Relaxed structures: Nb4Pd5

One point defect at a time was put into Nb4Pd5: Pd-on-Nb antisite; Pd vacancy (next to 4 Nb and 8 Pd). The perfect cell has 27 atoms. Its lattice was held, and the atoms relaxed.

A neutral Pd-on-Nb antisite in Nb4Pd5 (I4/mmm), 27-atom cell, relaxed in r2SCAN:
{"group": "Imm2", "cell": {"a": 8.819, "b": 11.185, "c": 8.819}, "sites": [["Nb", "2a", 0, 0, 0.6816], ["Nb", "4c", 0.1725, 0.5, 0.5029], ["Nb", "4d", 0, 0.3294, 0.6695], ["Nb", "4d", 0, 0.3433, 0.3249], ["Nb", "8e", 0.1713, 0.1691, 0.4944], ["Pd", "2a", 0, 0, 0.0023], ["Pd", "2a", 0, 0, 0.3485], ["Pd", "4c", 0.1649, 0.5, 0.8321], ["Pd", "4c", 0.1744, 0.5, 0.1575], ["Pd", "4d", 0, 0.3342, 0.9994], ["Pd", "8e", 0.1632, 0.1682, 0.1695], ["Pd", "8e", 0.1662, 0.1663, 0.8349]]}

A neutral Pd-on-Nb antisite in Nb4Pd5 (I4/mmm), 27-atom cell, relaxed in PBEsol:
{"group": "Imm2", "cell": {"a": 8.723, "b": 11.184, "c": 8.723}, "sites": [["Nb", "2a", 0, 0, 0.681], ["Nb", "4c", 0.1732, 0.5, 0.5028], ["Nb", "4d", 0, 0.3302, 0.6703], ["Nb", "4d", 0, 0.3427, 0.3247], ["Nb", "8e", 0.1717, 0.1686, 0.4944], ["Pd", "2a", 0, 0, 0.0028], ["Pd", "2a", 0, 0, 0.3471], ["Pd", "4c", 0.165, 0.5, 0.8321], ["Pd", "4c", 0.1731, 0.5, 0.1582], ["Pd", "4d", 0, 0.3337, 0.9993], ["Pd", "8e", 0.164, 0.1682, 0.1698], ["Pd", "8e", 0.1664, 0.1662, 0.8344]]}

A neutral Pd vacancy (next to 4 Nb and 8 Pd) in Nb4Pd5 (I4/mmm), 27-atom cell, relaxed in r2SCAN:
{"group": "I4/mmm", "cell": {"a": 8.819, "c": 11.185}, "sites": [["Nb", "8i", 0, 0.3263, 0], ["Nb", "16n", 0, 0.3293, 0.3322], ["Pd", "4e", 0, 0, 0.3348], ["Pd", "8h", 0.168, 0.168, 0.5], ["Pd", "16m", 0.1616, 0.1616, 0.1648]]}

A neutral Pd vacancy (next to 4 Nb and 8 Pd) in Nb4Pd5 (I4/mmm), 27-atom cell, relaxed in PBEsol:
{"group": "I4/mmm", "cell": {"a": 8.723, "c": 11.184}, "sites": [["Nb", "8i", 0, 0.3246, 0], ["Nb", "16n", 0, 0.3291, 0.3328], ["Pd", "4e", 0, 0, 0.3353], ["Pd", "8h", 0.1687, 0.1687, 0.5], ["Pd", "16m", 0.1622, 0.1622, 0.1657]]}
